Relaxed structures: ScAs

In ScAs, every As atom was replaced by P, Sb or Bi. Each began in the structure of ScAs, and the atoms and the lattice relaxed within its symmetry.

ScBi (Fm-3m), relaxed in PBE (CP2K):
{"group": "Fm-3m", "cell": {"a": 6.057}, "sites": [["Bi", "4b", 0, 0, 0.5], ["Sc", "4a", 0, 0, 0]]}

ScP (Fm-3m), held on the lattice of ScAs, relaxed in PBEsol (VASP):
{"group": "Fm-3m", "cell": {"a": 5.416}, "sites": [["P", "4b", 0, 0, 0.5], ["Sc", "4a", 0, 0, 0]]}

ScP (Fm-3m), held on the lattice of ScAs, relaxed in LDA (GPAW):
{"group": "Fm-3m", "cell": {"a": 5.356}, "sites": [["P", "4b", 0, 0, 0.5], ["Sc", "4a", 0, 0, 0]]}

ScP (Fm-3m), held on the lattice of ScAs, relaxed in PBE (CP2K):
{"group": "Fm-3m", "cell": {"a": 5.489}, "sites": [["P", "4b", 0, 0, 0.5], ["Sc", "4a", 0, 0, 0]]}
